Relaxed structures: MgCo2P2

In MgCo2P2, a fraction x of the P atoms was replaced by As. Every composition used one cell of 10 atoms with 4 of these sites, and the atoms and the lattice relaxed.

MgCo2P2 (Fmmm), relaxed in PBEsol (our DFT code):
{"group": "Fmmm", "cell": {"a": 5.274, "b": 5.278, "c": 8.959}, "sites": [["Co", "8f", 0.25, 0.25, 0.25], ["Mg", "4a", 0, 0, 0], ["P", "8i", 0, 0, 0.3777]]}

MgCo2P2 (Fmmm), relaxed in LDA (VASP):
{"group": "Fmmm", "cell": {"a": 5.239, "b": 5.243, "c": 8.906}, "sites": [["Co", "8f", 0.25, 0.25, 0.25], ["Mg", "4a", 0, 0, 0], ["P", "8i", 0, 0, 0.3778]]}

MgCo2P2 (Fmmm), relaxed in r2SCAN (our DFT code):
{"group": "Fmmm", "cell": {"a": 5.268, "b": 5.27, "c": 9.022}, "sites": [["Co", "8f", 0.25, 0.25, 0.25], ["Mg", "4a", 0, 0, 0], ["P", "8i", 0, 0, 0.3783]]}

MgCo2P2 (Fmmm), relaxed in HSE06 (our DFT code):
{"group": "Fmmm", "cell": {"a": 5.228, "b": 5.228, "c": 8.983}, "sites": [["Co", "8f", 0.25, 0.25, 0.25], ["Mg", "4a", 0, 0, 0], ["P", "8i", 0, 0, 0.3791]]}

Mg2Co4AsP3 (Amm2), relaxed in r2SCAN (our DFT code):
{"group": "Amm2", "cell": {"a": 5.345, "b": 5.321, "c": 9.186}, "sites": [["As", "2a", 0, 0, 0.618], ["Co", "8f", 0.2569, 0.2471, 0.2541], ["Mg", "2a", 0, 0, 0.9956], ["Mg", "2b", 0.5, 0, 0.4963], ["P", "2a", 0, 0, 0.3679], ["P", "2b", 0.5, 0, 0.1242], ["P", "2b", 0.5, 0, 0.8816]]}

Mg2Co4AsP3 (Amm2), relaxed in HSE06 (our DFT code):
{"group": "Amm2", "cell": {"a": 5.296, "b": 5.28, "c": 9.148}, "sites": [["As", "2a", 0, 0, 0.3831], ["Co", "8f", 0.2562, 0.2473, 0.7458], ["Mg", "2a", 0, 0, 0.0048], ["Mg", "2b", 0.5, 0, 0.5041], ["P", "2a", 0, 0, 0.631], ["P", "2b", 0.5, 0, 0.1172], ["P", "2b", 0.5, 0, 0.8765]]}

MgCo2AsP (Fmm2), relaxed in PBEsol (our DFT code):
{"group": "Fmm2", "cell": {"a": 5.387, "b": 5.392, "c": 9.318}, "sites": [["As", "4a", 0, 0, 0.6207], ["Co", "8b", 0.25, 0.25, 0.2586], ["Mg", "4a", 0, 0, 0.991], ["P", "4a", 0, 0, 0.3711]]}

MgCo2AsP (Fmm2), relaxed in LDA (VASP):
{"group": "Fmm2", "cell": {"a": 5.348, "b": 5.354, "c": 9.267}, "sites": [["As", "4a", 0, 0, 0.6211], ["Co", "8b", 0.25, 0.25, 0.2588], ["Mg", "4a", 0, 0, 0.99], ["P", "4a", 0, 0, 0.3714]]}

MgCo2AsP (Fmm2), relaxed in HSE06 (our DFT code):
{"group": "Fmm2", "cell": {"a": 5.322, "b": 5.325, "c": 9.389}, "sites": [["As", "4a", 0, 0, 0.6194], ["Co", "8b", 0.25, 0.25, 0.2593], ["Mg", "4a", 0, 0, 0.9881], ["P", "4a", 0, 0, 0.3738]]}

Mg2Co4As3P (Amm2), spin-polarized, relaxed in r2SCAN (our DFT code) (doubtful):
{"group": "Amm2", "cell": {"a": 5.554, "b": 5.533, "c": 9.384}, "sites": [["As", "2a", 0, 0, 0.3725], ["As", "2a", 0, 0, 0.6327], ["As", "2b", 0.5, 0, 0.1205], ["Co", "8f", 0.2595, 0.2455, 0.7549], ["Mg", "2a", 0, 0, 0.991], ["Mg", "2b", 0.5, 0, 0.496], ["P", "2b", 0.5, 0, 0.8677]]}

Mg2Co4As3P (Amm2), spin-polarized, relaxed in HSE06 (our DFT code) (doubtful):
{"group": "Amm2", "cell": {"a": 5.63, "b": 5.609, "c": 9.116}, "sites": [["As", "2a", 0, 0, 0.3697], ["As", "2a", 0, 0, 0.6348], ["As", "2b", 0.5, 0, 0.1216], ["Co", "8f", 0.2602, 0.2452, 0.7545], ["Mg", "2a", 0, 0, 0.994], ["Mg", "2b", 0.5, 0, 0.497], ["P", "2b", 0.5, 0, 0.8649]]}

MgCo2As2 (Fmmm), spin-polarized, relaxed in PBEsol (our DFT code):
{"group": "Fmmm", "cell": {"a": 5.562, "b": 5.577, "c": 9.524}, "sites": [["As", "8i", 0, 0, 0.3715], ["Co", "8f", 0.25, 0.25, 0.25], ["Mg", "4a", 0, 0, 0]]}

MgCo2As2 (Fmmm), spin-polarized, relaxed in r2SCAN (our DFT code) (doubtful):
{"group": "Fmmm", "cell": {"a": 5.605, "b": 5.616, "c": 9.532}, "sites": [["As", "8i", 0, 0, 0.3707], ["Co", "8f", 0.25, 0.25, 0.25], ["Mg", "4a", 0, 0, 0]]}

MgCo2As2 (Fmmm), spin-polarized, relaxed in HSE06 (our DFT code) (doubtful):
{"group": "Fmmm", "cell": {"a": 5.683, "b": 5.696, "c": 9.251}, "sites": [["As", "8i", 0, 0, 0.3684], ["Co", "8f", 0.25, 0.25, 0.25], ["Mg", "4a", 0, 0, 0]]}
